Relaxed structures: InGaAl2O6

Hydrostatic pressure was applied to InGaAl2O6. The atoms and the lattice relaxed at each pressure.

InGaAl2O6 (R3), relaxed in WC (SIESTA):
{"group": "R3", "cell": {"a": 5.044, "c": 13.574}, "sites": [["Al", "3a", 0, 0, 0.1517], ["Al", "3a", 0, 0, 0.8467], ["Ga", "3a", 0, 0, 0.3616], ["In", "3a", 0, 0, 0.6317], ["O", "9b", 0.0027, 0.6907, 0.7565], ["O", "9b", 0.0663, 0.3555, 0.9129]]}

InGaAl2O6 (R3), at 2.5 GPa, relaxed in PBEsol (VASP):
{"group": "R3", "cell": {"a": 4.991, "c": 13.497}, "sites": [["Al", "3a", 0, 0, 0.1519], ["Al", "3a", 0, 0, 0.8468], ["Ga", "3a", 0, 0, 0.3599], ["In", "3a", 0, 0, 0.6338], ["O", "9b", 0.0027, 0.6891, 0.7563], ["O", "9b", 0.0644, 0.3547, 0.9129]]}

InGaAl2O6 (R3), at 2.5 GPa, relaxed in WC (SIESTA):
{"group": "R3", "cell": {"a": 5.026, "c": 13.507}, "sites": [["Al", "3a", 0, 0, 0.1515], ["Al", "3a", 0, 0, 0.8466], ["Ga", "3a", 0, 0, 0.3614], ["In", "3a", 0, 0, 0.6313], ["O", "9b", 0.0027, 0.6906, 0.7566], ["O", "9b", 0.0669, 0.3552, 0.9131]]}

InGaAl2O6 (R3), at 5 GPa, relaxed in PBEsol (VASP):
{"group": "R3", "cell": {"a": 4.974, "c": 13.434}, "sites": [["Al", "3a", 0, 0, 0.1533], ["Al", "3a", 0, 0, 0.8483], ["Ga", "3a", 0, 0, 0.6402], ["In", "3a", 0, 0, 0.3666], ["O", "9b", 0.0212, 0.3982, 0.4202], ["O", "9b", 0.0224, 0.6693, 0.9103]]}

InGaAl2O6 (R3), at 5 GPa, relaxed in WC (SIESTA):
{"group": "R3", "cell": {"a": 5.009, "c": 13.44}, "sites": [["Al", "3a", 0, 0, 0.1535], ["Al", "3a", 0, 0, 0.8487], ["Ga", "3a", 0, 0, 0.6387], ["In", "3a", 0, 0, 0.3691], ["O", "9b", 0.0216, 0.4006, 0.42], ["O", "9b", 0.0238, 0.6694, 0.9101]]}

InGaAl2O6 (R3), at 7.5 GPa, relaxed in PBEsol (VASP):
{"group": "R3", "cell": {"a": 4.959, "c": 13.374}, "sites": [["Al", "3a", 0, 0, 0.1515], ["Al", "3a", 0, 0, 0.8466], ["Ga", "3a", 0, 0, 0.3597], ["In", "3a", 0, 0, 0.6331], ["O", "9b", 0.0027, 0.689, 0.7564], ["O", "9b", 0.0653, 0.3543, 0.9133]]}

InGaAl2O6 (R3), at 7.5 GPa, relaxed in WC (SIESTA):
{"group": "R3", "cell": {"a": 4.992, "c": 13.377}, "sites": [["Al", "3a", 0, 0, 0.1512], ["Al", "3a", 0, 0, 0.8465], ["Ga", "3a", 0, 0, 0.3612], ["In", "3a", 0, 0, 0.6305], ["O", "9b", 0.0027, 0.6905, 0.7566], ["O", "9b", 0.0677, 0.3547, 0.9136]]}
